Relaxed structures: Mg8SSe7

In Mg8SSe7, every Mg atom was replaced by Zn or Pb. Each began in the structure of Mg8SSe7, and the atoms and the lattice relaxed within its symmetry.

Zn8SSe7 (P3m1), relaxed in HSE06 (VASP):
{"group": "P3m1", "cell": {"a": 4.0, "c": 26.25}, "sites": [["S", "1a", 0, 0, 0.9693], ["Se", "1a", 0, 0, 0.2163], ["Se", "1a", 0, 0, 0.4687], ["Se", "1a", 0, 0, 0.7211], ["Se", "1c", "2/3", "1/3", 0.0902], ["Se", "1c", "2/3", "1/3", 0.3425], ["Se", "1c", "2/3", "1/3", 0.5949], ["Se", "1c", "2/3", "1/3", 0.8473], ["Zn", "1a", 0, 0, 0.1222], ["Zn", "1a", 0, 0, 0.3746], ["Zn", "1a", 0, 0, 0.627], ["Zn", "1a", 0, 0, 0.8796], ["Zn", "1c", "2/3", "1/3", 0.2484], ["Zn", "1c", "2/3", "1/3", 0.5008], ["Zn", "1c", "2/3", "1/3", 0.7531], ["Zn", "1c", "2/3", "1/3", 0.9958]]}

Zn8SSe7 (P3m1), relaxed in PBEsol (Quantum ESPRESSO):
{"group": "P3m1", "cell": {"a": 3.949, "c": 25.953}, "sites": [["S", "1a", 0, 0, 0.9694], ["Se", "1a", 0, 0, 0.2162], ["Se", "1a", 0, 0, 0.4686], ["Se", "1a", 0, 0, 0.7211], ["Se", "1c", "2/3", "1/3", 0.0899], ["Se", "1c", "2/3", "1/3", 0.3424], ["Se", "1c", "2/3", "1/3", 0.5949], ["Se", "1c", "2/3", "1/3", 0.8473], ["Zn", "1a", 0, 0, 0.1222], ["Zn", "1a", 0, 0, 0.3746], ["Zn", "1a", 0, 0, 0.6271], ["Zn", "1a", 0, 0, 0.8799], ["Zn", "1c", "2/3", "1/3", 0.2484], ["Zn", "1c", "2/3", "1/3", 0.5009], ["Zn", "1c", "2/3", "1/3", 0.7533], ["Zn", "1c", "2/3", "1/3", 0.9956]]}

Pb8SSe7 (P-6m2), relaxed in PBEsol (Quantum ESPRESSO):
{"group": "P-6m2", "cell": {"a": 5.095, "c": 24.455}, "sites": [["Pb", "1e", "2/3", "1/3", 0], ["Pb", "1f", "2/3", "1/3", 0.5], ["Pb", "2g", 0, 0, 0.1259], ["Pb", "2g", 0, 0, 0.3787], ["Pb", "2i", "2/3", "1/3", 0.2507], ["S", "1b", 0, 0, 0.5], ["Se", "1a", 0, 0, 0], ["Se", "2g", 0, 0, 0.2517], ["Se", "2i", "2/3", "1/3", 0.1256], ["Se", "2i", "2/3", "1/3", 0.3763]]}

Pb8SSe7 (P-6m2), relaxed in r2SCAN (VASP):
{"group": "P-6m2", "cell": {"a": 5.155, "c": 24.742}, "sites": [["Pb", "1e", "2/3", "1/3", 0], ["Pb", "1f", "2/3", "1/3", 0.5], ["Pb", "2g", 0, 0, 0.1259], ["Pb", "2g", 0, 0, 0.3787], ["Pb", "2i", "2/3", "1/3", 0.2507], ["S", "1b", 0, 0, 0.5], ["Se", "1a", 0, 0, 0], ["Se", "2g", 0, 0, 0.2516], ["Se", "2i", "2/3", "1/3", 0.1256], ["Se", "2i", "2/3", "1/3", 0.3764]]}
